Relaxed structures: CrRuFeGe

One point defect at a time was put into CrRuFeGe: Cr vacancy; Cr-on-Fe antisite; Ru vacancy. The perfect cell has 32 atoms. Its lattice was held, and the atoms relaxed.

CrRuFeGe (R3m), spin-polarized, relaxed in PBEsol (our DFT code):
{"group": "R3m", "cell": {"a": 4.104, "c": 10.019}, "sites": [["Cr", "3a", 0, 0, 0.9997], ["Fe", "3a", 0, 0, 0.7503], ["Ge", "3a", 0, 0, 0.5], ["Ru", "3a", 0, 0, 0.25]]}

A neutral Cr vacancy in CrRuFeGe (R3m), 32-atom cell, spin-polarized, relaxed in PBEsol (our DFT code):
{"group": "R3m", "cell": {"a": 8.207, "c": 20.038}, "sites": [["Cr", "3a", 0, 0, 0.5001], ["Cr", "9b", 0.0011, 0.5006, 0.9998], ["Cr", "9b", 0.1671, 0.3343, 0.8337], ["Fe", "3a", 0, 0, 0.1277], ["Fe", "3a", 0, 0, 0.6243], ["Fe", "9b", 0.0022, 0.5011, 0.1255], ["Fe", "9b", 0.1701, 0.3403, 0.9575], ["Ge", "3a", 0, 0, 0.2499], ["Ge", "3a", 0, 0, 0.7498], ["Ge", "9b", 0.0069, 0.5034, 0.7483], ["Ge", "9b", 0.17, 0.34, 0.5848], ["Ru", "3a", 0, 0, 0.3756], ["Ru", "3a", 0, 0, 0.8732], ["Ru", "9b", 0.0047, 0.5023, 0.3755], ["Ru", "9b", 0.1675, 0.3351, 0.208]]}

A neutral Cr vacancy in CrRuFeGe (R3m), 32-atom cell, spin-polarized, relaxed in r2SCAN (VASP) (doubtful):
{"group": "R3m", "cell": {"a": 8.27, "c": 20.225}, "sites": [["Cr", "3a", 0, 0, 0.501], ["Cr", "9b", 0.0023, 0.5011, 0.0001], ["Cr", "9b", 0.0026, 0.5013, 0.4996], ["Fe", "3a", 0, 0, 0.1209], ["Fe", "3a", 0, 0, 0.6259], ["Fe", "9b", 0.0051, 0.5026, 0.1242], ["Fe", "9b", 0.0194, 0.5097, 0.6257], ["Ge", "3a", 0, 0, 0.2522], ["Ge", "3a", 0, 0, 0.7506], ["Ge", "9b", 0.0013, 0.5006, 0.2498], ["Ge", "9b", 0.1668, 0.3336, 0.0834], ["Ru", "3a", 0, 0, 0.3758], ["Ru", "3a", 0, 0, 0.8737], ["Ru", "9b", 0.0007, 0.5003, 0.8752], ["Ru", "9b", 0.0019, 0.501, 0.3754]]}

A neutral Cr-on-Fe antisite in CrRuFeGe (R3m), 32-atom cell, spin-polarized, relaxed in PBEsol (our DFT code):
{"group": "R3m", "cell": {"a": 8.207, "c": 20.038}, "sites": [["Cr", "3a", 0, 0, 0.0008], ["Cr", "3a", 0, 0, 0.5014], ["Cr", "3a", 0, 0, 0.6254], ["Cr", "9b", 0.1673, 0.3346, 0.8334], ["Cr", "9b", 0.1703, 0.3405, 0.3327], ["Fe", "3a", 0, 0, 0.125], ["Fe", "9b", 0.1667, 0.3334, 0.458], ["Fe", "9b", 0.167, 0.334, 0.9584], ["Ge", "3a", 0, 0, 0.2506], ["Ge", "3a", 0, 0, 0.751], ["Ge", "9b", 0.1676, 0.3351, 0.583], ["Ge", "9b", 0.1682, 0.3363, 0.083], ["Ru", "3a", 0, 0, 0.3747], ["Ru", "3a", 0, 0, 0.8752], ["Ru", "9b", 0.0018, 0.5009, 0.8743], ["Ru", "9b", 0.168, 0.3361, 0.7091]]}

A neutral Cr-on-Fe antisite in CrRuFeGe (R3m), 32-atom cell, spin-polarized, relaxed in r2SCAN (VASP) (doubtful):
{"group": "R3m", "cell": {"a": 8.27, "c": 20.225}, "sites": [["Cr", "3a", 0, 0, 0.0014], ["Cr", "3a", 0, 0, 0.4974], ["Cr", "3a", 0, 0, 0.6265], ["Cr", "9b", 0.0017, 0.5008, 0.0002], ["Cr", "9b", 0.1675, 0.335, 0.8332], ["Fe", "3a", 0, 0, 0.1269], ["Fe", "9b", 0.0006, 0.5003, 0.1243], ["Fe", "9b", 0.0014, 0.5007, 0.6236], ["Ge", "3a", 0, 0, 0.2506], ["Ge", "3a", 0, 0, 0.7534], ["Ge", "9b", 0.1668, 0.3336, 0.0836], ["Ge", "9b", 0.1702, 0.3405, 0.5827], ["Ru", "3a", 0, 0, 0.3753], ["Ru", "3a", 0, 0, 0.8753], ["Ru", "9b", 0.1679, 0.3358, 0.7081], ["Ru", "9b", 0.169, 0.3379, 0.2087]]}

A neutral Ru vacancy in CrRuFeGe (R3m), 32-atom cell, spin-polarized, relaxed in PBEsol (our DFT code):
{"group": "R3m", "cell": {"a": 8.207, "c": 20.038}, "sites": [["Cr", "3a", 0, 0, 0.0025], ["Cr", "3a", 0, 0, 0.4956], ["Cr", "9b", 0.0151, 0.5076, 0.0018], ["Cr", "9b", 0.1695, 0.3389, 0.8328], ["Fe", "3a", 0, 0, 0.1254], ["Fe", "3a", 0, 0, 0.6251], ["Fe", "9b", 0.0031, 0.5016, 0.6239], ["Fe", "9b", 0.1686, 0.3372, 0.4592], ["Ge", "3a", 0, 0, 0.2608], ["Ge", "3a", 0, 0, 0.7495], ["Ge", "9b", 0.001, 0.5005, 0.2501], ["Ge", "9b", 0.1816, 0.3632, 0.0795], ["Ru", "3a", 0, 0, 0.8751], ["Ru", "9b", 0.002, 0.501, 0.8742], ["Ru", "9b", 0.1681, 0.3361, 0.7088]]}
